Relaxed structures: Al3B5N4P4

In Al3B5N4P4, every P atom was replaced by As or Sb. Each began in the structure of Al3B5N4P4, and the atoms and the lattice relaxed within its symmetry.

Al3B5N4P4 (Cm), relaxed in PBE (VASP):
{"group": "Cm", "cell": {"a": 12.624, "b": 2.825, "c": 11.212, "beta": 105.22}, "sites": [["Al", "2a", 0.0253, 0.5, 0.698], ["Al", "2a", 0.2096, 0, 0.0274], ["Al", "2a", 0.4303, 0.5, 0.0264], ["B", "2a", 0.1353, 0.5, 0.2983], ["B", "2a", 0.1914, 0, 0.4936], ["B", "2a", 0.2837, 0, 0.8193], ["B", "2a", 0.385, 0, 0.2326], ["B", "2a", 0.3898, 0.5, 0.4233], ["N", "2a", 0.1611, 0.5, 0.4296], ["N", "2a", 0.3213, 0.5, 0.8669], ["N", "2a", 0.3647, 0, 0.0983], ["N", "2a", 0.3915, 0.5, 0.2962], ["P", "2a", 0.058, 0.5, 0.9166], ["P", "2a", 0.1137, 0, 0.1899], ["P", "2a", 0.1687, 0, 0.6632], ["P", "2a", 0.3707, 0, 0.5204]]}

Al3B5N4As4 (Cm), held on the lattice of Al3B5N4P4, relaxed in PBE (VASP):
{"group": "Cm", "cell": {"a": 12.628, "b": 2.825, "c": 11.206, "beta": 105.21}, "sites": [["Al", "2a", 0.0042, 0.5, 0.7005], ["Al", "2a", 0.2299, 0, 0.0158], ["Al", "2a", 0.4416, 0.5, 0.0265], ["As", "2a", 0.0638, 0.5, 0.9193], ["As", "2a", 0.1311, 0, 0.1868], ["As", "2a", 0.1575, 0, 0.6714], ["As", "2a", 0.3523, 0, 0.5156], ["B", "2a", 0.1369, 0.5, 0.3065], ["B", "2a", 0.1684, 0, 0.4935], ["B", "2a", 0.2863, 0, 0.8266], ["B", "2a", 0.3846, 0.5, 0.4119], ["B", "2a", 0.3965, 0, 0.2304], ["N", "2a", 0.1408, 0.5, 0.4325], ["N", "2a", 0.3256, 0.5, 0.8718], ["N", "2a", 0.3807, 0, 0.0988], ["N", "2a", 0.3999, 0.5, 0.2922]]}
